Relaxed structures: PtPd5Si3

Films of PtPd5Si3 with (010) faces were cut to different thicknesses. Each has the bulk's composition, and bare surfaces. Indices refer to the conventional cell of the ordered crystal (Amm2). On the hexagonal axes of the simpler crystal in which Pd and Pt aren't told apart, (010) is of the type {10-10}. The in-plane lattice was held at the bulk's, and all atoms relaxed.

PtPd5Si3 (Amm2), relaxed in r2SCAN:
{"group": "Amm2", "cell": {"a": 3.559, "b": 11.088, "c": 6.487}, "sites": [["Pd", "2b", 0.5, 0, 0.3876], ["Pd", "4d", 0, 0.1317, 0.1304], ["Pd", "4e", 0.5, 0.2037, 0.8162], ["Pt", "2a", 0, 0, 0.7315], ["Si", "2b", 0.5, 0, 0.9928], ["Si", "4d", 0, 0.1658, 0.4975]]}

The (010) surface of PtPd5Si3 (Amm2), 5.6 Å film, relaxed in r2SCAN:
9
Lattice="6.4872 0 0 0 3.5597 0 0 0 17.4687" pbc="T T F"
Pd 4.907 1.78 6.668
Si 6.426 0 6.98
Pd 2.28 0 7.225
Pt 4.707 0 8.734
Pd 0.641 1.78 8.734
Si 3.105 1.78 8.734
Pd 2.28 0 10.244
Si 6.426 0 10.489
Pd 4.907 1.78 10.801

The (010) surface of PtPd5Si3 (Amm2), 5.6 Å film, relaxed in PBEsol:
9
Lattice="6.454 0 0 0 3.5116 0 0 0 17.4687" pbc="T T F"
Pd 4.842 1.756 6.67
Si 6.402 0 6.966
Pd 2.289 0 7.215
Pt 4.707 0 8.734
Pd 0.638 1.756 8.734
Si 3.086 1.756 8.734
Pd 2.289 0 10.254
Si 6.402 0 10.503
Pd 4.842 1.756 10.799

The (010) surface of PtPd5Si3 (Amm2), 11.1 Å film, relaxed in r2SCAN:
18
Lattice="6.4872 0 0 0 3.5597 0 0 0 23.021" pbc="T T F"
Pd 4.93 1.78 6.715
Si 0.026 0 6.989
Pd 2.422 0 7.193
Pd 0.692 1.78 8.593
Si 3.233 1.78 8.62
Pt 4.907 0 8.869
Pd 2.279 0 10.139
Si 6.424 0 10.648
Pd 4.28 1.78 11.039
Pd 1.036 1.78 11.982
Si 3.18 0 12.373
Pd 5.523 0 12.882
Pt 1.663 0 14.152
Pd 3.936 1.78 14.428
Si 6.477 1.78 14.401
Pd 5.666 0 15.828
Si 3.27 0 16.032
Pd 1.687 1.78 16.306

The (010) surface of PtPd5Si3 (Amm2), 11.1 Å film, relaxed in PBEsol:
18
Lattice="6.454 0 0 0 3.5116 0 0 0 23.021" pbc="T T F"
Pd 4.877 1.756 6.717
Si 0.027 0 6.969
Pd 2.412 0 7.179
Pd 0.68 1.756 8.601
Si 3.201 1.756 8.623
Pt 4.883 0 8.865
Pd 2.271 0 10.139
Si 6.391 0 10.65
Pd 4.298 1.756 11.021
Pd 1.071 1.756 12
Si 3.164 0 12.371
Pd 5.498 0 12.882
Pt 1.656 0 14.156
Pd 3.907 1.756 14.42
Si 6.428 1.756 14.398
Pd 5.639 0 15.842
Si 3.254 0 16.052
Pd 1.65 1.756 16.304

The (010) surface of PtPd5Si3 (Amm2), 16.7 Å film, relaxed in r2SCAN:
27
Lattice="6.4872 0 0 0 3.5597 0 0 0 28.5734" pbc="T T F"
Pd 4.98 1.78 6.719
Si 0.067 0 6.997
Pd 2.457 0 7.205
Pd 0.73 1.78 8.62
Si 3.271 1.78 8.639
Pt 4.936 0 8.865
Pd 2.313 0 10.152
Si 6.47 0 10.626
Pd 4.284 1.78 11.049
Pd 1.132 1.78 12.021
Si 3.181 0 12.433
Pd 5.573 0 12.83
Pt 1.672 0 14.287
Pd 3.898 1.78 14.287
Si 6.462 1.78 14.287
Pd 5.573 0 15.743
Si 3.181 0 16.14
Pd 1.132 1.78 16.553
Pd 4.284 1.78 17.524
Si 6.47 0 17.947
Pd 2.313 0 18.421
Pt 4.936 0 19.708
Si 3.271 1.78 19.935
Pd 0.73 1.78 19.953
Pd 2.457 0 21.368
Si 0.067 0 21.576
Pd 4.98 1.78 21.854

The (010) surface of PtPd5Si3 (Amm2), 16.7 Å film, relaxed in PBEsol:
27
Lattice="6.454 0 0 0 3.5116 0 0 0 28.5734" pbc="T T F"
Pd 4.92 1.756 6.715
Si 0.064 0 6.968
Pd 2.445 0 7.185
Pd 0.715 1.756 8.614
Si 3.234 1.756 8.636
Pt 4.909 0 8.856
Pd 2.298 0 10.15
Si 6.429 0 10.627
Pd 4.306 1.756 11.019
Pd 1.163 1.756 12.041
Si 3.167 0 12.422
Pd 5.545 0 12.827
Pt 1.669 0 14.287
Pd 3.878 1.756 14.287
Si 6.421 1.756 14.287
Pd 5.545 0 15.747
Si 3.167 0 16.151
Pd 1.163 1.756 16.533
Pd 4.306 1.756 17.554
Si 6.429 0 17.947
Pd 2.298 0 18.424
Pt 4.909 0 19.717
Si 3.234 1.756 19.937
Pd 0.715 1.756 19.96
Pd 2.445 0 21.388
Si 0.064 0 21.605
Pd 4.92 1.756 21.858

The (010) surface of PtPd5Si3 (Amm2), 22.2 Å film, relaxed in r2SCAN:
36
Lattice="6.4872 0 0 0 3.5597 0 0 0 34.1257" pbc="T T F"
Pd 5 1.78 6.723
Si 0.089 0 7.002
Pd 2.482 0 7.209
Pd 0.752 1.78 8.617
Si 3.292 1.78 8.644
Pt 4.958 0 8.87
Pd 2.332 0 10.157
Si 6.484 0 10.639
Pd 4.312 1.78 11.049
Pd 1.142 1.78 12.02
Si 3.202 0 12.436
Pd 5.587 0 12.842
Pt 1.688 0 14.277
Pd 3.915 1.78 14.3
Si 6.477 1.78 14.302
Pd 5.581 0 15.757
Si 3.198 0 16.126
Pd 1.137 1.78 16.546
Pd 4.381 1.78 17.58
Si 6.442 0 17.999
Pd 2.337 0 18.368
Pt 4.931 0 19.849
Pd 0.671 1.78 19.826
Si 3.233 1.78 19.824
Pd 2.344 0 21.284
Si 6.445 0 21.689
Pd 4.386 1.78 22.106
Pd 1.068 1.78 23.077
Si 3.24 0 23.487
Pd 5.575 0 23.968
Pt 1.714 0 25.256
Si 0.049 1.78 25.482
Pd 3.996 1.78 25.509
Pd 5.726 0 26.917
Si 3.333 0 27.124
Pd 1.756 1.78 27.402

The (010) surface of PtPd5Si3 (Amm2), 22.2 Å film, relaxed in PBEsol:
36
Lattice="6.454 0 0 0 3.5116 0 0 0 34.1257" pbc="T T F"
Pd 4.935 1.756 6.713
Si 0.08 0 6.968
Pd 2.463 0 7.183
Pd 0.732 1.756 8.611
Si 3.25 1.756 8.635
Pt 4.926 0 8.854
Pd 2.315 0 10.149
Si 6.442 0 10.631
Pd 4.33 1.756 11.014
Pd 1.171 1.756 12.033
Si 3.186 0 12.419
Pd 5.558 0 12.833
Pt 1.682 0 14.268
Pd 3.894 1.756 14.296
Si 6.434 1.756 14.297
Pd 5.554 0 15.76
Si 3.184 0 16.131
Pd 1.174 1.756 16.515
Pd 4.401 1.756 17.61
Si 6.411 0 17.995
Pd 2.327 0 18.366
Pd 0.667 1.756 19.83
Si 3.207 1.756 19.829
Pt 4.909 0 19.857
Pd 2.331 0 21.293
Si 6.413 0 21.707
Pd 4.398 1.756 22.093
Pd 1.103 1.756 23.111
Si 3.216 0 23.495
Pd 5.542 0 23.977
Pt 1.699 0 25.272
Si 0.023 1.756 25.49
Pd 3.959 1.756 25.515
Pd 5.69 0 26.942
Si 3.307 0 27.158
Pd 1.708 1.756 27.412
